Relaxed structures: Ru3Cu4Al3

The amount of Pd in Ru3Cu4Al3 was varied, by putting it in place of one Cu atom (next to 2 Al, 5 Cu and 5 Ru) in cells of 20 and 10 atoms. In each cell the atoms and the lattice relaxed.

Ru3Cu4Al3 (Pm), relaxed in PBEsol (VASP):
{"group": "Pm", "cell": {"a": 4.82, "b": 4.173, "c": 6.591, "beta": 105.47}, "sites": [["Al", "1a", 0.1053, 0, 0.4196], ["Al", "1a", 0.6918, 0, 0.6311], ["Al", "1b", 0.5983, 0.5, 0.8761], ["Cu", "1a", 0.2823, 0, 0.8259], ["Cu", "1a", 0.4791, 0, 0.221], ["Cu", "1b", 0.0044, 0.5, 0.6839], ["Cu", "1b", 0.2194, 0.5, 0.0704], ["Ru", "1a", 0.8842, 0, 0.0231], ["Ru", "1b", 0.4237, 0.5, 0.4747], ["Ru", "1b", 0.8115, 0.5, 0.2743]]}

Pd substituting for Cu (next to 2 Al, 5 Cu and 5 Ru) in Ru3Cu4Al3 (Pm), 12.5% Pd, relaxed in r2SCAN (VASP):
20
Lattice="-4.6909 4.2212 1.0503 -4.6909 -4.2212 1.0503 3.2137 0 5.8828" pbc="T T T"
Cu -2.817 0.039 1.768
Al -6.124 -2.111 2.193
Al -6.142 2.111 2.236
Al -0.288 0.002 2.46
Cu -7.508 -0.039 2.818
Cu -3.646 2.111 2.926
Cu -3.603 -2.111 3.002
Al -4.979 -0.002 3.511
Ru -0.997 -2.111 3.7
Ru -1.027 2.111 3.693
Al -2.357 -0.006 4.346
Cu 0.048 0.029 5.083
Al -7.048 0.006 5.396
Ru -3.271 -2.111 5.521
Ru -3.247 2.111 5.524
Ru 2.574 -0.034 5.851
Cu -4.643 -0.029 6.133
Cu -0.656 2.111 6.298
Pd -0.617 -2.111 6.356
Ru -2.117 0.034 6.901

Pd substituting for Cu (next to 2 Al, 5 Cu and 5 Ru) in Ru3Cu4Al3 (Pm), 12.5% Pd, relaxed in PBEsol (VASP):
20
Lattice="-4.6551 4.222 0.9973 -4.6551 -4.222 0.9973 3.2592 0 5.899" pbc="T T T"
Cu -2.826 0.041 1.693
Al -6.061 -2.111 2.149
Al -6.082 2.111 2.191
Al -0.27 0.002 2.424
Cu -7.481 -0.041 2.691
Cu -3.549 2.111 2.917
Cu -3.508 -2.111 2.983
Al -4.925 -0.002 3.422
Ru -0.921 -2.111 3.702
Ru -0.954 2.111 3.696
Al -2.309 -0.011 4.285
Cu 0.091 0.023 5.047
Al -6.964 0.011 5.283
Ru -3.178 -2.111 5.501
Ru -3.148 2.111 5.502
Ru 2.596 -0.032 5.834
Cu -4.564 -0.023 6.044
Pd -0.554 -2.111 6.349
Cu -0.584 2.111 6.293
Ru -2.059 0.032 6.832

Pd substituting for Cu (next to 2 Al, 5 Cu and 5 Ru) in Ru3Cu4Al3 (Pm), 25% Pd, relaxed in r2SCAN (VASP):
10
Lattice="0 -4.2495 0 -4.6816 0 1.0144 -3.2683 0 -5.9552" pbc="T T T"
Al -4.679 -2.125 -4.779
Cu -6.095 0 -4.201
Al -3.55 0 -3.509
Cu -6.826 -2.125 -2.947
Ru -4.231 -2.125 -2.236
Al -5.598 0 -1.612
Ru -1.796 -2.125 -1.439
Cu -3.181 0 -0.884
Ru -0.681 0 -0.058
Pd -3.82 -2.125 0.448

Pd substituting for Cu (next to 2 Al, 5 Cu and 5 Ru) in Ru3Cu4Al3 (Pm), 25% Pd, relaxed in PBEsol (VASP):
10
Lattice="0 -4.2454 0 -4.6513 0 0.9684 -3.3067 0 -5.9595" pbc="T T T"
Al -4.701 -2.123 -4.781
Cu -6.138 0 -4.273
Al -3.566 0 -3.546
Cu -6.784 -2.123 -2.974
Ru -4.206 -2.123 -2.244
Al -5.592 0 -1.674
Ru -1.785 -2.123 -1.424
Cu -3.182 0 -0.916
Ru -0.698 0 -0.087
Pd -3.81 -2.123 0.426
